Relaxed structures: Hf3Zr3In

In Hf3Zr3In, one In atom in 4 was replaced by Ge or Pb. All runs used one cell of 28 atoms, in which the atoms and the lattice relaxed.

Hf3Zr3In (P63/m), relaxed in r2SCAN+rVV10:
{"group": "P6_3/m", "cell": {"a": 8.391, "c": 5.128}, "sites": [["Hf", "6h", 0.0629, 0.8222, 0.75], ["In", "2d", "1/3", "2/3", 0.75], ["Zr", "6h", 0.0996, 0.6224, 0.25]]}

Ge substituting for In in Hf3Zr3In (P63/m), 1 in 4, relaxed in r2SCAN:
{"group": "P-6", "cell": {"a": 8.404, "c": 10.204}, "sites": [["Ge", "1a", 0, 0, 0], ["Hf", "3j", 0.4117, 0.1563, 0], ["Hf", "3k", 0.4284, 0.1585, 0.5], ["Hf", "6l", 0.4919, 0.4019, 0.2448], ["In", "1b", 0, 0, 0.5], ["In", "2h", "1/3", "2/3", 0.2459], ["Zr", "3j", 0.1586, 0.7423, 0], ["Zr", "3k", 0.1412, 0.7045, 0.5], ["Zr", "6l", 0.0395, 0.2265, 0.2485]]}

Ge substituting for In in Hf3Zr3In (P63/m), 1 in 4, relaxed in PBEsol:
{"group": "P-6", "cell": {"a": 8.292, "c": 10.123}, "sites": [["Ge", "1a", 0, 0, 0], ["Hf", "3j", 0.4118, 0.1545, 0], ["Hf", "3k", 0.4274, 0.1568, 0.5], ["Hf", "6l", 0.4906, 0.4006, 0.2455], ["In", "1b", 0, 0, 0.5], ["In", "2h", "1/3", "2/3", 0.2465], ["Zr", "3j", 0.1552, 0.739, 0], ["Zr", "3k", 0.1422, 0.7069, 0.5], ["Zr", "6l", 0.0407, 0.2273, 0.248]]}

Ge substituting for In in Hf3Zr3In (P63/m), 1 in 4, relaxed in r2SCAN+rVV10:
{"group": "P-6", "cell": {"a": 8.369, "c": 10.178}, "sites": [["Ge", "1a", 0, 0, 0], ["Hf", "3j", 0.4114, 0.1565, 0], ["Hf", "3k", 0.4286, 0.1586, 0.5], ["Hf", "6l", 0.4921, 0.4024, 0.2443], ["In", "1b", 0, 0, 0.5], ["In", "2h", "1/3", "2/3", 0.2459], ["Zr", "3j", 0.1597, 0.7433, 0], ["Zr", "3k", 0.141, 0.7032, 0.5], ["Zr", "6l", 0.0395, 0.2264, 0.2488]]}

Ge substituting for In in Hf3Zr3In (P63/m), 1 in 4, relaxed in HSE06:
{"group": "P-6", "cell": {"a": 8.439, "c": 10.192}, "sites": [["Ge", "1a", 0, 0, 0], ["Hf", "3j", 0.4102, 0.1559, 0], ["Hf", "3k", 0.4278, 0.1581, 0.5], ["Hf", "6l", 0.4914, 0.4022, 0.2446], ["In", "1b", 0, 0, 0.5], ["In", "2h", "1/3", "2/3", 0.2451], ["Zr", "3j", 0.1616, 0.7458, 0], ["Zr", "3k", 0.1424, 0.7058, 0.5], ["Zr", "6l", 0.0405, 0.2267, 0.2487]]}

Pb substituting for In in Hf3Zr3In (P63/m), 1 in 4, relaxed in r2SCAN:
{"group": "P-6", "cell": {"a": 8.445, "c": 10.273}, "sites": [["Hf", "3j", 0.4259, 0.1557, 0], ["Hf", "3k", 0.4252, 0.1554, 0.5], ["Hf", "6l", 0.4893, 0.3974, 0.2501], ["In", "1b", 0, 0, 0.5], ["In", "2h", "1/3", "2/3", 0.2502], ["Pb", "1a", 0, 0, 0], ["Zr", "3j", 0.1451, 0.7118, 0], ["Zr", "3k", 0.1437, 0.7111, 0.5], ["Zr", "6l", 0.0472, 0.2363, 0.2511]]}

Pb substituting for In in Hf3Zr3In (P63/m), 1 in 4, relaxed in PBEsol:
{"group": "P-6", "cell": {"a": 8.331, "c": 10.191}, "sites": [["Hf", "3j", 0.4265, 0.1552, 0], ["Hf", "3k", 0.4244, 0.1545, 0.5], ["Hf", "6l", 0.4886, 0.3967, 0.2506], ["In", "1b", 0, 0, 0.5], ["In", "2h", "1/3", "2/3", 0.2503], ["Pb", "1a", 0, 0, 0], ["Zr", "3j", 0.144, 0.7099, 0], ["Zr", "3k", 0.1442, 0.7121, 0.5], ["Zr", "6l", 0.0473, 0.2366, 0.251]]}

Pb substituting for In in Hf3Zr3In (P63/m), 1 in 4, relaxed in r2SCAN+rVV10:
{"group": "P-6", "cell": {"a": 8.408, "c": 10.243}, "sites": [["Hf", "3j", 0.4256, 0.1558, 0], ["Hf", "3k", 0.4257, 0.1557, 0.5], ["Hf", "6l", 0.4896, 0.3974, 0.2498], ["In", "1b", 0, 0, 0.5], ["In", "2h", "1/3", "2/3", 0.2501], ["Pb", "1a", 0, 0, 0], ["Zr", "3j", 0.1456, 0.7125, 0], ["Zr", "3k", 0.143, 0.7097, 0.5], ["Zr", "6l", 0.0469, 0.2361, 0.2512]]}

Pb substituting for In in Hf3Zr3In (P63/m), 1 in 4, relaxed in HSE06:
{"group": "P-6", "cell": {"a": 8.478, "c": 10.252}, "sites": [["Hf", "3j", 0.4231, 0.1549, 0], ["Hf", "3k", 0.425, 0.1553, 0.5], ["Hf", "6l", 0.4889, 0.3983, 0.2493], ["In", "1b", 0, 0, 0.5], ["In", "2h", "1/3", "2/3", 0.2498], ["Pb", "1a", 0, 0, 0], ["Zr", "3j", 0.1485, 0.7178, 0], ["Zr", "3k", 0.1438, 0.7109, 0.5], ["Zr", "6l", 0.0493, 0.2368, 0.2512]]}
